Relaxed structures: Sc6Ru5Co

One point defect at a time was put into Sc6Ru5Co: Sc vacancy (next to 2 Co and 6 Ru); Co-on-Ru antisite (site 2 of 3). The perfect cell has 24 atoms. Its lattice was held, and the atoms relaxed.

Sc6Ru5Co (Immm), relaxed in PBEsol:
{"group": "Immm", "cell": {"a": 4.46, "b": 6.311, "c": 13.358}, "sites": [["Co", "2b", 0, 0.5, 0.5], ["Ru", "2c", 0, 0, 0.5], ["Ru", "4i", 0, 0, 0.1653], ["Ru", "4j", 0, 0.5, 0.1664], ["Sc", "4g", 0, 0.2487, 0], ["Sc", "8l", 0, 0.2506, 0.3338]]}

Sc6Ru5Co (Immm), relaxed in r2SCAN+rVV10:
{"group": "Immm", "cell": {"a": 4.482, "b": 6.347, "c": 13.426}, "sites": [["Co", "2b", 0, 0.5, 0.5], ["Ru", "2c", 0, 0, 0.5], ["Ru", "4i", 0, 0, 0.1648], ["Ru", "4j", 0, 0.5, 0.1667], ["Sc", "4g", 0, 0.249, 0], ["Sc", "8l", 0, 0.2504, 0.3337]]}

A neutral Sc vacancy (next to 2 Co and 6 Ru) in Sc6Ru5Co (Immm), 24-atom cell, relaxed in r2SCAN:
23
Lattice="-2.2486 -3.1842 6.7347 2.2486 3.1842 6.7347 -4.4971 6.3683 0" pbc="T T T"
Ru -0.001 0.038 2.159
Sc -2.228 1.578 2.206
Sc -2.25 4.775 2.248
Sc 0.002 1.588 4.473
Ru -2.244 3.185 4.505
Sc -4.514 4.773 4.52
Ru -2.251 6.374 4.495
Ru -2.248 -0.037 4.565
Ru -4.447 -0.003 6.735
Ru -0.056 -0.025 6.735
Sc -2.245 1.61 6.735
Co -4.501 3.177 6.735
Co 0.001 3.175 6.735
Sc -2.249 4.799 6.735
Sc -2.254 8.003 6.735
Ru -2.248 -0.037 8.904
Sc -4.514 4.773 8.95
Sc 0.002 1.588 8.997
Ru -2.244 3.185 8.964
Ru -2.251 6.374 8.974
Sc -2.25 4.775 11.221
Ru -0.001 0.038 11.31
Sc -2.228 1.578 11.263

A neutral Sc vacancy (next to 2 Co and 6 Ru) in Sc6Ru5Co (Immm), 24-atom cell, relaxed in PBEsol:
23
Lattice="-2.2298 -3.1555 6.6792 2.2298 3.1555 6.6792 -4.4596 6.311 0" pbc="T T T"
Ru -0.003 0.033 2.163
Sc -2.205 1.56 2.187
Sc -2.233 4.732 2.228
Sc 0.003 1.574 4.442
Ru -2.231 -0.036 4.532
Ru -2.225 3.152 4.462
Sc -4.484 4.726 4.491
Ru -2.232 6.317 4.465
Ru -4.405 -0.011 6.679
Ru -0.054 -0.024 6.679
Sc -2.226 1.596 6.679
Co -4.468 3.154 6.679
Co 0.009 3.159 6.679
Sc -2.229 4.755 6.679
Sc -2.233 7.949 6.679
Ru -2.231 -0.036 8.827
Sc 0.003 1.574 8.917
Ru -2.225 3.152 8.896
Sc -4.484 4.726 8.868
Ru -2.232 6.317 8.893
Sc -2.233 4.732 11.13
Ru -0.003 0.033 11.195
Sc -2.205 1.56 11.172

A neutral Sc vacancy (next to 2 Co and 6 Ru) in Sc6Ru5Co (Immm), 24-atom cell, relaxed in r2SCAN+rVV10:
23
Lattice="-2.2411 -3.1737 6.713 2.2411 3.1737 6.713 -4.4823 6.3473 0" pbc="T T T"
Ru 0 0.043 2.141
Sc -2.22 1.573 2.198
Sc -2.243 4.761 2.237
Ru -2.239 -0.037 4.547
Sc 0.002 1.584 4.461
Ru -2.236 3.174 4.489
Sc -4.499 4.758 4.504
Ru -2.244 6.353 4.481
Ru -4.43 -0.01 6.713
Ru -0.061 -0.032 6.713
Sc -2.237 1.602 6.713
Co -4.493 3.171 6.713
Co 0.006 3.168 6.713
Sc -2.243 4.778 6.713
Sc -2.247 7.973 6.713
Ru -2.239 -0.037 8.879
Ru -2.236 3.174 8.937
Sc -4.499 4.758 8.922
Ru -2.244 6.353 8.945
Sc 0.002 1.584 8.965
Sc -2.22 1.573 11.228
Sc -2.243 4.761 11.189
Ru 0 0.043 11.285

A neutral Co-on-Ru antisite (site 2 of 3) in Sc6Ru5Co (Immm), 24-atom cell, relaxed in r2SCAN:
24
Lattice="-2.2486 -3.1842 6.7347 2.2486 3.1842 6.7347 -4.4971 6.3683 0" pbc="T T T"
Ru -2.249 3.184 0.003
Ru 0 0 2.217
Sc -2.254 1.586 2.24
Sc -2.243 4.782 2.24
Ru -2.263 0.003 4.476
Sc -0.001 1.595 4.492
Ru -2.249 3.184 4.517
Sc -4.496 4.773 4.492
Ru -2.235 6.365 4.476
Sc -2.249 -1.594 6.735
Ru 0 0 6.732
Sc -2.249 1.605 6.742
Co -4.489 3.182 6.74
Co -0.008 3.186 6.74
Sc -2.248 4.763 6.742
Sc -2.248 7.962 6.735
Ru -2.248 0.019 8.98
Sc -0.005 1.597 8.973
Co -2.249 3.184 8.971
Sc -4.492 4.771 8.973
Ru -2.249 6.35 8.98
Ru 0 0 11.249
Sc -2.249 1.594 11.227
Sc -2.248 4.775 11.227

A neutral Co-on-Ru antisite (site 2 of 3) in Sc6Ru5Co (Immm), 24-atom cell, relaxed in PBEsol:
24
Lattice="-2.2298 -3.1555 6.6792 2.2298 3.1555 6.6792 -4.4596 6.311 0" pbc="T T T"
Ru -2.23 3.156 0.003
Ru 0 0 2.206
Sc -2.237 1.57 2.219
Sc -2.223 4.741 2.219
Ru -2.241 0.003 4.447
Ru -2.219 6.308 4.447
Sc -0.001 1.582 4.457
Ru -2.23 3.156 4.472
Sc -4.459 4.729 4.457
Sc -2.23 -1.582 6.679
Ru 0 0 6.68
Sc -2.231 1.594 6.688
Co -4.455 3.153 6.681
Co -0.005 3.158 6.681
Sc -2.229 4.717 6.688
Sc -2.229 7.893 6.679
Ru -2.229 0.013 8.903
Sc -0.007 1.585 8.897
Co -2.23 3.156 8.904
Sc -4.452 4.726 8.897
Ru -2.23 6.298 8.903
Ru 0 0 11.146
Sc -2.23 1.579 11.134
Sc -2.229 4.732 11.134

A neutral Co-on-Ru antisite (site 2 of 3) in Sc6Ru5Co (Immm), 24-atom cell, relaxed in r2SCAN+rVV10:
24
Lattice="-2.2411 -3.1737 6.713 2.2411 3.1737 6.713 -4.4823 6.3473 0" pbc="T T T"
Ru -2.241 3.174 0.003
Ru 0 0 2.211
Sc -2.247 1.58 2.231
Sc -2.235 4.767 2.231
Ru -2.255 0.003 4.462
Sc -0.001 1.59 4.478
Ru -2.241 3.174 4.502
Sc -4.482 4.757 4.478
Ru -2.227 6.344 4.462
Sc -2.242 -1.59 6.713
Ru 0 0 6.711
Sc -2.242 1.602 6.721
Co -4.475 3.172 6.718
Co -0.007 3.176 6.718
Sc -2.241 4.746 6.721
Sc -2.241 7.937 6.713
Sc -0.006 1.593 8.944
Co -2.241 3.174 8.942
Sc -4.476 4.755 8.944
Ru -2.241 0.018 8.951
Ru -2.241 6.329 8.951
Ru 0 0 11.212
Sc -2.242 1.588 11.191
Sc -2.24 4.759 11.191
